Relaxed structures: GeSiO4

In GeSiO4, one Ge atom in 4 was replaced by Al, V or Bi. All runs used one cell of 24 atoms, in which the atoms and the lattice relaxed.

Al substituting for Ge in GeSiO4 (C2221), 1 in 4, spin-polarized, relaxed in PBEsol (VASP):
{"group": "C2", "cell": {"a": 15.752, "b": 7.192, "c": 7.203, "beta": 117.05}, "sites": [["Al", "2a", 0, 0.0619, 0], ["Ge", "2b", 0, 0.5577, 0.5], ["Ge", "4c", 0.2498, 0.9405, 0.749], ["O", "4c", 0.0298, 0.7006, 0.7153], ["O", "4c", 0.0349, 0.2026, 0.2194], ["O", "4c", 0.0975, 0.9248, 0.0339], ["O", "4c", 0.1015, 0.4299, 0.547], ["O", "4c", 0.15, 0.5694, 0.0884], ["O", "4c", 0.1512, 0.0777, 0.5985], ["O", "4c", 0.2183, 0.792, 0.8988], ["O", "4c", 0.2213, 0.3009, 0.4114], ["Si", "4c", 0.1242, 0.7488, 0.9322], ["Si", "4c", 0.1258, 0.2529, 0.4373]]}

V substituting for Ge in GeSiO4 (C2221), 1 in 4, spin-polarized, relaxed in PBEsol (VASP):
{"group": "C2", "cell": {"a": 15.692, "b": 7.183, "c": 7.204, "beta": 117.21}, "sites": [["Ge", "2b", 0, 0.5589, 0.5], ["Ge", "4c", 0.2498, 0.9387, 0.7488], ["O", "4c", 0.0281, 0.7017, 0.7152], ["O", "4c", 0.0296, 0.2131, 0.2221], ["O", "4c", 0.0983, 0.925, 0.0355], ["O", "4c", 0.1028, 0.4298, 0.5547], ["O", "4c", 0.1498, 0.5687, 0.0901], ["O", "4c", 0.1498, 0.0727, 0.5941], ["O", "4c", 0.2184, 0.7896, 0.8983], ["O", "4c", 0.2198, 0.2977, 0.4086], ["Si", "4c", 0.1243, 0.7455, 0.9314], ["Si", "4c", 0.1258, 0.2537, 0.4418], ["V", "2a", 0, 0.0685, 0]]}

Bi substituting for Ge in GeSiO4 (C2221), 1 in 4, spin-polarized, relaxed in PBEsol (VASP):
{"group": "C2", "cell": {"a": 16.176, "b": 7.081, "c": 7.248, "beta": 114.64}, "sites": [["Bi", "2a", 0, 0.4799, 0], ["Ge", "2b", 0, 0.9353, 0.5], ["Ge", "4c", 0.2499, 0.0634, 0.24], ["O", "4c", 0.0328, 0.7894, 0.3458], ["O", "4c", 0.0393, 0.2769, 0.8495], ["O", "4c", 0.0983, 0.0626, 0.6404], ["O", "4c", 0.1309, 0.5708, 0.2216], ["O", "4c", 0.1552, 0.9491, 0.2427], ["O", "4c", 0.1561, 0.4177, 0.7078], ["O", "4c", 0.2159, 0.7423, 0.5781], ["O", "4c", 0.2191, 0.1729, 0.0059], ["Si", "4c", 0.1284, 0.2343, 0.8066], ["Si", "4c", 0.1351, 0.7631, 0.3507]]}
